Relaxed structures: HfNi3

Films of HfNi3 with (0001) faces were cut to different thicknesses. Each has the bulk's composition, and bare surfaces. The in-plane lattice was held at the bulk's, and all atoms relaxed.

HfNi3 (R-3m), relaxed in r2SCAN:
{"group": "R-3m", "cell": {"a": 5.233, "c": 19.09}, "sites": [["Hf", "3a", 0, 0, 0], ["Hf", "6c", 0, 0, 0.2185], ["Ni", "9e", 0, 0.5, 0], ["Ni", "18h", 0.0231, 0.5115, 0.2234]]}

HfNi3 (R-3m), relaxed in PBEsol:
{"group": "R-3m", "cell": {"a": 5.212, "c": 19.03}, "sites": [["Hf", "3a", 0, 0, 0], ["Hf", "6c", 0, 0, 0.2187], ["Ni", "9e", 0, 0.5, 0], ["Ni", "18h", 0.0222, 0.5111, 0.2233]]}

HfNi3 (R-3m), relaxed in r2SCAN+rVV10:
{"group": "R-3m", "cell": {"a": 5.214, "c": 19.026}, "sites": [["Hf", "3a", 0, 0, 0], ["Hf", "6c", 0, 0, 0.2186], ["Ni", "9e", 0, 0.5, 0], ["Ni", "18h", 0.0228, 0.5114, 0.2234]]}

The (0001) surface of HfNi3 (R-3m), 6.3 Å film, relaxed in r2SCAN:
12
Lattice="5.2334 0 0 -2.6167 4.5323 0 0 0 17.3627" pbc="T T F"
Hf 0 0 6.559
Ni 2.617 0.011 6.624
Ni 1.318 2.26 6.624
Ni 3.915 2.26 6.624
Ni 1.308 0.755 8.681
Ni 3.925 0.755 8.681
Hf 0 3.022 8.681
Ni 2.617 3.022 8.681
Ni 0 1.499 10.739
Ni -1.318 3.783 10.739
Ni 1.318 3.783 10.739
Hf 2.617 1.511 10.804

The (0001) surface of HfNi3 (R-3m), 6.3 Å film, relaxed in PBEsol:
12
Lattice="5.212 0 0 -2.606 4.5137 0 0 0 17.3627" pbc="T T F"
Hf 0 0 6.564
Ni 2.606 0.012 6.63
Ni 1.313 2.251 6.63
Ni 3.899 2.251 6.63
Ni 1.303 0.752 8.681
Ni 3.909 0.752 8.681
Hf 0 3.009 8.681
Ni 2.606 3.009 8.681
Ni 0 1.493 10.732
Ni -1.313 3.767 10.732
Ni 1.313 3.767 10.732
Hf 2.606 1.505 10.798

The (0001) surface of HfNi3 (R-3m), 6.3 Å film, relaxed in r2SCAN+rVV10:
12
Lattice="5.2144 0 0 -2.6072 4.5158 0 0 0 17.3627" pbc="T T F"
Hf 0 0 6.558
Ni 2.607 0.012 6.627
Ni 1.314 2.252 6.627
Ni 3.9 2.252 6.627
Ni 1.304 0.753 8.681
Ni 3.911 0.753 8.681
Hf 0 3.011 8.681
Ni 2.607 3.011 8.681
Ni 0 1.493 10.736
Ni -1.314 3.769 10.736
Ni 1.314 3.769 10.736
Hf 2.607 1.505 10.804

The (0001) surface of HfNi3 (R-3m), 12.7 Å film, relaxed in r2SCAN:
24
Lattice="5.2334 0 0 -2.6167 4.5323 0 0 0 23.7062" pbc="T T F"
Hf 0 0 6.544
Ni 2.617 0.002 6.63
Ni 1.31 2.265 6.63
Ni 3.923 2.265 6.63
Ni 1.304 0.753 8.67
Ni 3.93 0.753 8.67
Hf 0 3.022 8.686
Ni 2.617 3.027 8.67
Ni 0 1.406 10.783
Ni -1.399 3.829 10.783
Ni 1.399 3.829 10.783
Hf 2.617 1.511 10.855
Ni 1.217 0.703 12.923
Ni 4.016 0.703 12.923
Hf 0 3.022 12.851
Ni 2.617 3.127 12.923
Ni 0 1.506 15.036
Hf 2.617 1.511 15.02
Ni -1.313 3.779 15.036
Ni 1.313 3.779 15.036
Ni -1.307 2.267 17.076
Ni 1.307 2.267 17.076
Ni 0 4.53 17.076
Hf 0 0 17.162

The (0001) surface of HfNi3 (R-3m), 12.7 Å film, relaxed in PBEsol:
24
Lattice="5.212 0 0 -2.606 4.5137 0 0 0 23.7062" pbc="T T F"
Hf 0 0 6.559
Ni 2.606 0.003 6.646
Ni 1.305 2.255 6.646
Ni 3.907 2.255 6.646
Ni 1.297 0.749 8.68
Ni 3.915 0.749 8.68
Hf 0 3.009 8.696
Ni 2.606 3.016 8.68
Ni 0 1.404 10.787
Ni -1.39 3.812 10.787
Ni 1.39 3.812 10.787
Hf 2.606 1.505 10.855
Ni 1.216 0.702 12.919
Ni 3.996 0.702 12.919
Hf 0 3.009 12.852
Ni 2.606 3.11 12.919
Ni 0 1.498 15.027
Hf 2.606 1.505 15.01
Ni -1.309 3.765 15.027
Ni 1.309 3.765 15.027
Hf 0 0 17.147
Ni -1.301 2.258 17.06
Ni 1.301 2.258 17.06
Ni 0 4.511 17.06

The (0001) surface of HfNi3 (R-3m), 12.7 Å film, relaxed in r2SCAN+rVV10:
24
Lattice="5.2144 0 0 -2.6072 4.5158 0 0 0 23.7062" pbc="T T F"
Hf 0 0 6.551
Ni 2.607 0.003 6.644
Ni 1.306 2.256 6.644
Ni 3.908 2.256 6.644
Ni 1.299 0.75 8.679
Ni 3.916 0.75 8.679
Hf 0 3.011 8.698
Ni 2.607 3.016 8.679
Ni 0 1.402 10.787
Ni -1.393 3.815 10.787
Ni 1.393 3.815 10.787
Hf 2.607 1.505 10.856
Ni 1.214 0.701 12.92
Ni 4 0.701 12.92
Hf 0 3.011 12.85
Ni 2.607 3.114 12.92
Ni 0 1.5 15.027
Hf 2.607 1.505 15.009
Ni -1.309 3.766 15.027
Ni 1.309 3.766 15.027
Ni -1.301 2.259 17.063
Ni 1.301 2.259 17.063
Ni 0 4.513 17.063
Hf 0 0 17.155

The (0001) surface of HfNi3 (R-3m), 19.0 Å film, relaxed in r2SCAN:
36
Lattice="5.2334 0 0 -2.6167 4.5323 0 0 0 30.0498" pbc="T T F"
Hf 0 0 6.54
Ni 2.617 0.003 6.622
Ni 1.311 2.265 6.622
Ni 3.923 2.265 6.622
Ni 1.305 0.753 8.667
Ni 3.928 0.753 8.667
Hf 0 3.022 8.674
Ni 2.617 3.025 8.667
Ni 0 1.404 10.779
Hf 2.617 1.511 10.847
Ni -1.401 3.83 10.779
Ni 1.401 3.83 10.779
Hf 0 3.022 12.835
Ni 1.218 0.703 12.93
Ni 4.016 0.703 12.93
Ni 2.617 3.126 12.93
Ni 0 1.511 15.025
Hf 2.617 1.511 15.025
Ni -1.308 3.777 15.025
Ni 1.308 3.777 15.025
Ni -1.218 2.319 17.12
Ni 1.218 2.319 17.12
Ni 0 4.427 17.12
Hf 0 0 17.215
Hf 2.617 1.511 19.203
Ni 0 1.617 19.271
Ni -1.216 3.724 19.271
Ni 1.216 3.724 19.271
Hf 0 0 21.376
Ni -1.305 2.268 21.383
Ni 1.305 2.268 21.383
Ni 0 4.528 21.383
Ni 1.311 0.757 23.427
Ni 3.923 0.757 23.427
Ni 2.617 3.019 23.427
Hf 0 3.022 23.51

The (0001) surface of HfNi3 (R-3m), 19.0 Å film, relaxed in PBEsol:
36
Lattice="5.212 0 0 -2.606 4.5137 0 0 0 30.0498" pbc="T T F"
Hf 0 0 6.565
Ni 2.606 0.003 6.648
Ni 1.306 2.255 6.648
Ni 3.906 2.255 6.648
Ni 1.298 0.75 8.686
Ni 3.914 0.75 8.686
Hf 0 3.009 8.694
Ni 2.606 3.014 8.686
Ni 0 1.402 10.793
Ni -1.391 3.813 10.793
Ni 1.391 3.813 10.793
Hf 2.606 1.505 10.856
Hf 0 3.009 12.845
Ni 1.216 0.702 12.935
Ni 3.996 0.702 12.935
Ni 2.606 3.11 12.935
Ni 0 1.505 15.025
Hf 2.606 1.505 15.025
Ni -1.303 3.761 15.025
Ni 1.303 3.761 15.025
Ni -1.216 2.307 17.115
Ni 1.216 2.307 17.115
Ni 0 4.413 17.115
Hf 0 0 17.205
Hf 2.606 1.505 19.194
Ni 0 1.607 19.257
Ni -1.215 3.71 19.257
Ni 1.215 3.71 19.257
Hf 0 0 21.356
Ni -1.298 2.259 21.364
Ni 1.298 2.259 21.364
Ni 0 4.508 21.364
Ni 1.306 0.754 23.401
Ni 3.906 0.754 23.401
Ni 2.606 3.006 23.401
Hf 0 3.009 23.485

The (0001) surface of HfNi3 (R-3m), 19.0 Å film, relaxed in r2SCAN+rVV10:
36
Lattice="5.2144 0 0 -2.6072 4.5158 0 0 0 30.0498" pbc="T T F"
Hf 0 0 6.556
Ni 2.607 0.003 6.646
Ni 1.306 2.256 6.646
Ni 3.908 2.256 6.646
Ni 1.3 0.75 8.686
Ni 3.915 0.75 8.686
Hf 0 3.011 8.696
Ni 2.607 3.015 8.686
Ni 0 1.4 10.792
Ni -1.395 3.816 10.792
Ni 1.395 3.816 10.792
Hf 2.607 1.505 10.858
Hf 0 3.011 12.844
Ni 1.214 0.701 12.936
Ni 4 0.701 12.936
Ni 2.607 3.114 12.936
Ni 0 1.505 15.025
Hf 2.607 1.505 15.025
Ni -1.304 3.763 15.025
Ni 1.304 3.763 15.025
Ni -1.214 2.31 17.114
Ni 1.214 2.31 17.114
Ni 0 4.413 17.114
Hf 0 0 17.206
Hf 2.607 1.505 19.192
Ni 0 1.61 19.257
Ni -1.213 3.711 19.257
Ni 1.213 3.711 19.257
Hf 0 0 21.354
Ni -1.3 2.26 21.364
Ni 1.3 2.26 21.364
Ni 0 4.511 21.364
Ni 1.306 0.754 23.403
Ni 3.908 0.754 23.403
Ni 2.607 3.007 23.403
Hf 0 3.011 23.493
